Relaxed structures: In2AsSb

In In2AsSb, every As atom was replaced by N or P. Each began in the structure of In2AsSb, and the atoms and the lattice relaxed within its symmetry.

In2AsSb (R3m), relaxed in HSE06:
{"group": "R3m", "cell": {"a": 4.477, "c": 43.878}, "sites": [["As", "3a", 0, 0, 0.1851], ["As", "3a", 0, 0, 0.4396], ["In", "3a", 0, 0, 0.2454], ["In", "3a", 0, 0, 0.5001], ["In", "3a", 0, 0, 0.7545], ["In", "3a", 0, 0, 0.9998], ["Sb", "3a", 0, 0, 0.6899], ["Sb", "3a", 0, 0, 0.9356]]}

In2NSb (R3m), unstable to distortion according to a learned potential, relaxed in r2SCAN:
{"group": "R3m", "cell": {"a": 3.458, "c": 51.924}, "sites": [["In", "3a", 0, 0, 0.2173], ["In", "3a", 0, 0, 0.4936], ["In", "3a", 0, 0, 0.77], ["In", "3a", 0, 0, 0.994], ["N", "3a", 0, 0, 0.1752], ["N", "3a", 0, 0, 0.4521], ["Sb", "3a", 0, 0, 0.7142], ["Sb", "3a", 0, 0, 0.9335]]}

In2NSb (R3m), unstable to distortion according to a learned potential, relaxed in PBEsol:
{"group": "R3m", "cell": {"a": 3.438, "c": 51.344}, "sites": [["In", "3a", 0, 0, 0.218], ["In", "3a", 0, 0, 0.4938], ["In", "3a", 0, 0, 0.7695], ["In", "3a", 0, 0, 0.9941], ["N", "3a", 0, 0, 0.1756], ["N", "3a", 0, 0, 0.4519], ["Sb", "3a", 0, 0, 0.7133], ["Sb", "3a", 0, 0, 0.9339]]}

In2NSb (R3m), unstable to distortion according to a learned potential, relaxed in HSE06:
{"group": "R3m", "cell": {"a": 3.424, "c": 52.849}, "sites": [["In", "3a", 0, 0, 0.2161], ["In", "3a", 0, 0, 0.4933], ["In", "3a", 0, 0, 0.7707], ["In", "3a", 0, 0, 0.9932], ["N", "3a", 0, 0, 0.1748], ["N", "3a", 0, 0, 0.4526], ["Sb", "3a", 0, 0, 0.716], ["Sb", "3a", 0, 0, 0.9333]]}

In2PSb (R3m), relaxed in r2SCAN:
{"group": "R3m", "cell": {"a": 4.403, "c": 43.32}, "sites": [["In", "3a", 0, 0, 0.0004], ["In", "3a", 0, 0, 0.2433], ["In", "3a", 0, 0, 0.5], ["In", "3a", 0, 0, 0.757], ["P", "3a", 0, 0, 0.5593], ["P", "3a", 0, 0, 0.8161], ["Sb", "3a", 0, 0, 0.0653], ["Sb", "3a", 0, 0, 0.3087]]}

In2PSb (R3m), relaxed in HSE06:
{"group": "R3m", "cell": {"a": 4.397, "c": 43.265}, "sites": [["In", "3a", 0, 0, 0.0004], ["In", "3a", 0, 0, 0.2434], ["In", "3a", 0, 0, 0.5], ["In", "3a", 0, 0, 0.757], ["P", "3a", 0, 0, 0.5593], ["P", "3a", 0, 0, 0.816], ["Sb", "3a", 0, 0, 0.0652], ["Sb", "3a", 0, 0, 0.3087]]}

In2PSb (R3m), held on the lattice of In2AsSb, relaxed in r2SCAN:
{"group": "R3m", "cell": {"a": 4.481, "c": 43.918}, "sites": [["In", "3a", 0, 0, 0.2431], ["In", "3a", 0, 0, 0.5], ["In", "3a", 0, 0, 0.7567], ["In", "3a", 0, 0, 0.9997], ["P", "3a", 0, 0, 0.1842], ["P", "3a", 0, 0, 0.4408], ["Sb", "3a", 0, 0, 0.691], ["Sb", "3a", 0, 0, 0.9346]]}

In2PSb (R3m), held on the lattice of In2AsSb, relaxed in HSE06:
{"group": "R3m", "cell": {"a": 4.477, "c": 43.878}, "sites": [["In", "3a", 0, 0, 0.0003], ["In", "3a", 0, 0, 0.2434], ["In", "3a", 0, 0, 0.5], ["In", "3a", 0, 0, 0.7568], ["P", "3a", 0, 0, 0.5592], ["P", "3a", 0, 0, 0.8158], ["Sb", "3a", 0, 0, 0.0654], ["Sb", "3a", 0, 0, 0.309]]}
